Relaxed structures: La2Cu2O5

Biaxial strain was applied to La2Cu2O5 in the (001) plane. Positive strain is tensile. The atoms and the rest of the lattice relaxed, so that the only stress is the imposed one.

La2Cu2O5 (Pbam), relaxed in r2SCAN:
{"group": "Pbam", "cell": {"a": 5.438, "b": 10.502, "c": 3.894}, "sites": [["Cu", "4h", 0.2068, 0.3943, 0.5], ["La", "4g", 0.197, 0.1375, 0], ["O", "2b", 0, 0, 0.5], ["O", "4g", 0.2114, 0.3957, 0], ["O", "4h", 0.0747, 0.7125, 0.5]]}

La2Cu2O5 (Pbam), relaxed in HSE06:
{"group": "Pbam", "cell": {"a": 5.476, "b": 10.477, "c": 3.897}, "sites": [["Cu", "4h", 0.2106, 0.3943, 0.5], ["La", "4g", 0.1953, 0.1376, 0], ["O", "2b", 0, 0, 0.5], ["O", "4g", 0.2168, 0.3953, 0], ["O", "4h", 0.0797, 0.7042, 0.5]]}

La2Cu2O5 (Pbam), -2.4% biaxial strain in the (001) plane, relaxed in r2SCAN:
{"group": "Pbam", "cell": {"a": 5.307, "b": 10.251, "c": 3.957}, "sites": [["Cu", "4h", 0.2036, 0.3943, 0.5], ["La", "4g", 0.2, 0.1368, 0], ["O", "2b", 0, 0, 0.5], ["O", "4g", 0.2056, 0.3949, 0], ["O", "4h", 0.0797, 0.7141, 0.5]]}

La2Cu2O5 (Pbam), -2.4% biaxial strain in the (001) plane, relaxed in PBEsol:
{"group": "Pbam", "cell": {"a": 5.25, "b": 10.159, "c": 3.932}, "sites": [["Cu", "4h", 0.1982, 0.3956, 0.5], ["La", "4g", 0.1973, 0.137, 0], ["O", "2b", 0, 0, 0.5], ["O", "4g", 0.2023, 0.3951, 0], ["O", "4h", 0.0831, 0.7169, 0.5]]}

La2Cu2O5 (Pbam), -2.4% biaxial strain in the (001) plane, relaxed in HSE06:
{"group": "Pbam", "cell": {"a": 5.347, "b": 10.222, "c": 3.956}, "sites": [["Cu", "4h", 0.2082, 0.3941, 0.5], ["La", "4g", 0.1999, 0.1367, 0], ["O", "2b", 0, 0, 0.5], ["O", "4g", 0.21, 0.3947, 0], ["O", "4h", 0.0829, 0.7061, 0.5]]}

La2Cu2O5 (Pbam), -1.2% biaxial strain in the (001) plane, relaxed in r2SCAN:
{"group": "Pbam", "cell": {"a": 5.372, "b": 10.377, "c": 3.925}, "sites": [["Cu", "4h", 0.2055, 0.3941, 0.5], ["La", "4g", 0.1991, 0.137, 0], ["O", "2b", 0, 0, 0.5], ["O", "4g", 0.2083, 0.3953, 0], ["O", "4h", 0.0768, 0.7134, 0.5]]}

La2Cu2O5 (Pbam), -1.2% biaxial strain in the (001) plane, relaxed in PBEsol:
{"group": "Pbam", "cell": {"a": 5.314, "b": 10.284, "c": 3.901}, "sites": [["Cu", "4h", 0.2006, 0.3953, 0.5], ["La", "4g", 0.1968, 0.1373, 0], ["O", "2b", 0, 0, 0.5], ["O", "4g", 0.2053, 0.3955, 0], ["O", "4h", 0.0798, 0.7162, 0.5]]}

La2Cu2O5 (Pbam), -1.2% biaxial strain in the (001) plane, relaxed in HSE06:
{"group": "Pbam", "cell": {"a": 5.413, "b": 10.347, "c": 3.926}, "sites": [["Cu", "4h", 0.2097, 0.3941, 0.5], ["La", "4g", 0.1982, 0.137, 0], ["O", "2b", 0, 0, 0.5], ["O", "4g", 0.2133, 0.395, 0], ["O", "4h", 0.081, 0.7052, 0.5]]}

La2Cu2O5 (Pbam), +1.2% biaxial strain in the (001) plane, relaxed in r2SCAN:
{"group": "Pbam", "cell": {"a": 5.503, "b": 10.629, "c": 3.864}, "sites": [["Cu", "4h", 0.2072, 0.3947, 0.5], ["La", "4g", 0.1934, 0.1383, 0], ["O", "2b", 0, 0, 0.5], ["O", "4g", 0.2151, 0.3961, 0], ["O", "4h", 0.0734, 0.7114, 0.5]]}

La2Cu2O5 (Pbam), +1.2% biaxial strain in the (001) plane, relaxed in PBEsol:
{"group": "Pbam", "cell": {"a": 5.443, "b": 10.534, "c": 3.841}, "sites": [["Cu", "4h", 0.203, 0.3956, 0.5], ["La", "4g", 0.1911, 0.1385, 0], ["O", "2b", 0, 0, 0.5], ["O", "4g", 0.2132, 0.3964, 0], ["O", "4h", 0.0756, 0.7141, 0.5]]}

La2Cu2O5 (Pbam), +1.2% biaxial strain in the (001) plane, relaxed in HSE06:
{"group": "Pbam", "cell": {"a": 5.544, "b": 10.599, "c": 3.868}, "sites": [["Cu", "4h", 0.211, 0.3947, 0.5], ["La", "4g", 0.1905, 0.1385, 0], ["O", "2b", 0, 0, 0.5], ["O", "4g", 0.2207, 0.3956, 0], ["O", "4h", 0.0791, 0.703, 0.5]]}

La2Cu2O5 (Pbam), +2.4% biaxial strain in the (001) plane, relaxed in r2SCAN:
{"group": "Pbam", "cell": {"a": 5.568, "b": 10.755, "c": 3.834}, "sites": [["Cu", "4h", 0.2067, 0.3955, 0.5], ["La", "4g", 0.1876, 0.1395, 0], ["O", "2b", 0, 0, 0.5], ["O", "4g", 0.2192, 0.3963, 0], ["O", "4h", 0.0731, 0.7102, 0.5]]}

La2Cu2O5 (Pbam), +2.4% biaxial strain in the (001) plane, relaxed in PBEsol:
{"group": "Pbam", "cell": {"a": 5.508, "b": 10.659, "c": 3.81}, "sites": [["Cu", "4h", 0.2025, 0.3963, 0.5], ["La", "4g", 0.1846, 0.1398, 0], ["O", "2b", 0, 0, 0.5], ["O", "4g", 0.2182, 0.3969, 0], ["O", "4h", 0.0751, 0.7129, 0.5]]}

La2Cu2O5 (Pbam), +2.4% biaxial strain in the (001) plane, relaxed in HSE06:
{"group": "Pbam", "cell": {"a": 5.61, "b": 10.724, "c": 3.838}, "sites": [["Cu", "4h", 0.2104, 0.3953, 0.5], ["La", "4g", 0.1844, 0.1396, 0], ["O", "2b", 0, 0, 0.5], ["O", "4g", 0.2251, 0.3954, 0], ["O", "4h", 0.0794, 0.7017, 0.5]]}

La2Cu2O5 (Pbam), +2.4% biaxial strain in the (001) plane, other dimensions held, relaxed in r2SCAN:
{"group": "Pbam", "cell": {"a": 5.568, "b": 10.755, "c": 3.894}, "sites": [["Cu", "4h", 0.2117, 0.3935, 0.5], ["La", "4g", 0.1952, 0.137, 0], ["O", "2b", 0, 0, 0.5], ["O", "4g", 0.2215, 0.3953, 0], ["O", "4h", 0.0742, 0.7067, 0.5]]}

La2Cu2O5 (Pbam), +2.4% biaxial strain in the (001) plane, other dimensions held, relaxed in PBEsol:
{"group": "Pbam", "cell": {"a": 5.508, "b": 10.659, "c": 3.871}, "sites": [["Cu", "4h", 0.2083, 0.3941, 0.5], ["La", "4g", 0.1927, 0.1373, 0], ["O", "2b", 0, 0, 0.5], ["O", "4g", 0.2205, 0.3958, 0], ["O", "4h", 0.0761, 0.7092, 0.5]]}

La2Cu2O5 (Pbam), +2.4% biaxial strain in the (001) plane, other dimensions held, relaxed in HSE06:
{"group": "Pbam", "cell": {"a": 5.61, "b": 10.724, "c": 3.897}, "sites": [["Cu", "4h", 0.2149, 0.3935, 0.5], ["La", "4g", 0.193, 0.1366, 0], ["O", "2b", 0, 0, 0.5], ["O", "4g", 0.2277, 0.3944, 0], ["O", "4h", 0.0805, 0.6976, 0.5]]}
